Triclinic RbVOBrCl3 from first principles

RbVOBrCl3 was built from RbVOBr4 (C2) by replacing 75% of the Br by Cl in an ordered pattern.

Method
We optimised the atoms and lattice with plane-wave PBEsol. For comparison we relaxed it with the hybrid HSE06 and the machine-learned potential PET-OMat-S.

Computing times, on virtual CPUs of a shared AMD EPYC server
Method | k-points | One run
PBEsol | 6×6×4 | 58 s on 1 CPU
r2SCAN | 6×6×4 | 66 s on 1 CPU
HSE06 | 4×4×3 | 2.1 min on 1 CPU
PET-OMat-S | n/a | under 1 s on 1 CPU
One run is the wall time to compute the 7-atom cell from scratch, at fixed geometry with those k-points, plus any analysis of its bands, orbitals and charges, which differs between methods. Semilocal runs correct the energies, forces and stresses of HSE06 for a coarse k-mesh, and a single run's time leaves them out.

The formation energy's elemental references include the Br2 molecule. The HSE06 k-mesh is coarse, which can put its gap about 0.05 eV off.

Structure
{"space_group": "P1 (No. 1)", "abc_angstrom": [4.724, 6.333, 6.952], "angles": [107.2, 90.11, 111.49], "sites": [["O", "1a", 0.9313, 0.0009, 0.4967], ["V", "1a", 0.5987, 0.0011, 0.497], ["Cl", "1a", 0.6271, 0.2755, 0.3457], ["Br", "1a", 0.3457, 0.7035, 0.6563], ["Cl", "1a", 0.6345, 0.2831, 0.7973], ["Cl", "1a", 0.354, 0.7167, 0.1967], ["Rb", "1a", 0.0097, 0.0193, 0.0104]]}

Properties
Band gap (eV): PBEsol gives 0.92, HSE06 gives 2.26
Formation energy (eV/atom): PBEsol gives −1.611, HSE06 gives −1.660
Volume per atom (Å³): PBEsol gives 26.20, HSE06 gives 30.51, PET-OMat-S gives 31.72
Bulk modulus (GPa): PBEsol gives 8, HSE06 gives 4
Shear modulus (GPa): PBEsol gives 4, HSE06 gives 2
Debye temperature from elasticity (K): PBEsol gives 129, HSE06 gives 97

In PBEsol the gap is nearly direct; the valence edge is mainly Cl p and Br p; the conduction edge is mainly V d.

Stability
At 0 K, PBEsol finds no imaginary vibration at the zone centre, though PET-OMat-S finds it unstable against strain.